Relaxed structures: LaNi2Si

Films of LaNi2Si with (11-20) faces were cut to different thicknesses. Each has the bulk's composition, and bare surfaces. The in-plane lattice was held at the bulk's, and all atoms relaxed.

LaNi2Si (R-3m), relaxed in LDA (CP2K):
{"group": "R-3m", "cell": {"a": 3.93, "c": 14.861}, "sites": [["La", "3a", 0, 0, 0], ["Ni", "6c", 0, 0, 0.197], ["Si", "3b", 0, 0, 0.5]]}

The (11-20) surface of LaNi2Si (R-3m), 4.0 Å film, relaxed in r2SCAN (VASP):
8
Lattice="6.8218 -0.0536 0 -2.1225 5.1128 0 0 0 14.9882" pbc="T T F"
Ni 4.659 0.479 6.515
Ni 0.04 4.581 6.515
La 2.35 2.53 6.576
Si -1.061 2.556 6.695
Si 3.411 -0.027 8.293
La 0 0 8.412
Ni 4.512 1.997 8.473
Ni 0.187 3.062 8.473

The (11-20) surface of LaNi2Si (R-3m), 4.0 Å film, relaxed in LDA (CP2K):
8
Lattice="6.7183 -0.046 0 -2.0852 5.034 0 0 0 14.9882" pbc="T T F"
Ni 4.485 0.5 6.523
Ni 0.148 4.488 6.523
Si -1.043 2.517 6.612
La 2.317 2.494 6.614
La 0 0 8.375
Si 3.359 -0.023 8.376
Ni 4.55 1.948 8.466
Ni 0.084 3.04 8.466

The (11-20) surface of LaNi2Si (R-3m), 6.0 Å film, relaxed in r2SCAN (VASP):
12
Lattice="6.8218 -0.0536 0 -2.1225 5.1128 0 0 0 16.9764" pbc="T T F"
La 2.35 2.53 6.358
Ni 4.449 0.617 6.576
Si -1.061 2.556 6.604
Ni 0.25 4.442 6.576
La 0 0 8.488
Si 3.411 -0.027 8.488
Ni 4.49 2.125 8.488
Ni 0.209 2.934 8.488
Ni 4.449 0.617 10.401
Si -1.061 2.556 10.372
Ni 0.25 4.442 10.401
La 2.35 2.53 10.619

The (11-20) surface of LaNi2Si (R-3m), 6.0 Å film, relaxed in LDA (CP2K):
12
Lattice="6.7183 -0.046 0 -2.0852 5.034 0 0 0 16.9764" pbc="T T F"
La 2.317 2.494 6.411
Ni 4.397 0.591 6.612
Si -1.043 2.517 6.61
Ni 0.236 4.398 6.612
La 0 0 8.488
Si 3.359 -0.023 8.488
Ni 4.432 2.091 8.488
Ni 0.201 2.897 8.488
Ni 4.397 0.591 10.365
Si -1.043 2.517 10.367
Ni 0.236 4.398 10.365
La 2.317 2.494 10.566

The (11-20) surface of LaNi2Si (R-3m), 8.0 Å film, relaxed in r2SCAN (VASP):
16
Lattice="6.8218 -0.0536 0 -2.1225 5.1128 0 0 0 18.9646" pbc="T T F"
La 2.35 2.53 6.342
Ni 4.426 0.63 6.559
Si -1.061 2.556 6.607
Ni 0.273 4.429 6.559
La 0 0 8.383
Si 3.411 -0.027 8.503
Ni 4.571 2.04 8.54
Ni 0.129 3.019 8.54
Ni 4.601 0.436 10.424
Ni 0.098 4.623 10.424
Si -1.061 2.556 10.461
La 2.35 2.53 10.582
Si 3.411 -0.027 12.358
Ni 4.745 1.846 12.406
Ni -0.046 3.214 12.406
La 0 0 12.623

The (11-20) surface of LaNi2Si (R-3m), 8.0 Å film, relaxed in LDA (CP2K):
16
Lattice="6.7183 -0.046 0 -2.0852 5.034 0 0 0 18.9646" pbc="T T F"
La 2.317 2.494 6.438
Ni 4.378 0.593 6.614
Si -1.043 2.517 6.629
Ni 0.255 4.395 6.614
La 0 0 8.393
Si 3.359 -0.023 8.527
Ni 4.501 2.014 8.55
Ni 0.132 2.974 8.55
Ni 4.533 0.434 10.415
Si -1.043 2.517 10.438
Ni 0.1 4.554 10.415
La 2.317 2.494 10.572
Si 3.359 -0.023 12.336
Ni 4.657 1.855 12.351
Ni -0.024 3.133 12.351
La 0 0 12.526
